Crystal record: Mg4In4Sn (Cm)

Mg4In4Sn was modelled from Mg8Ga (I4/mmm) by replacing 50% of the Mg by In in an ordered pattern, then replacing Ga by Sn.

VASP relaxed the cell in r2SCAN, with PBE PAW potentials (Mg, In_d, Sn_d), a 500 eV cutoff, Gaussian smearing of 0.1 eV. A copy was also relaxed with the machine-learned potential PET-OMAD-S.

Computing times, on virtual CPUs of a shared Intel Xeon server
Method | k-points | One run
r2SCAN (VASP) | 8×8×8 | not given
r2SCAN (GPAW) | 8×8×8 | 16 min on 8 CPUs
OFR2 (VASP) | 8×8×8 | not given
PET-OMAD-S | n/a | under 1 s on 1 CPU
One run is the wall time to compute the 9-atom cell from scratch, at fixed geometry with those k-points, plus any analysis of its bands, orbitals and charges, which differs between methods.

The density of states is a broadened average over interpolated bands, and can be 20% or more from the value at the Fermi level itself.

The crystal is monoclinic (Cm). Its primitive cell in JSON:
{"lattice_angstrom": [[-5.0427, 4.7759, 2.2079], [5.0427, -4.7759, 2.2079], [5.0302, 4.7688, -2.2079]], "species": ["Mg", "Mg", "Mg", "Mg", "In", "In", "In", "In", "Sn"], "fractional": [[0.3474, 0.3371, 0.6845], [0.3277, 0.6643, 0.992], [0.0006, 0.3312, 0.3319], [0.3237, 0.0007, 0.3244], [0.6741, 0.6784, 0.3525], [0.6719, 0.3292, 0.0011], [0.0018, 0.6533, 0.6551], [0.6589, 0.987, 0.6459], [0.9938, 0.0186, 0.0125]]}

Formation energy (eV/atom): r2SCAN gives −0.077, PET-OMAD-S gives −0.083
Volume per atom (Å³): r2SCAN gives 23.59, PET-OMAD-S gives 23.28
Bulk modulus (GPa): PET-OMAD-S gives 42
Density of states at E_F (states/eV per atom): r2SCAN gives 0.39

It has no band gap in r2SCAN.

At 0 K, PET-OMAD-S finds no imaginary vibration in a supercell of 72 atoms.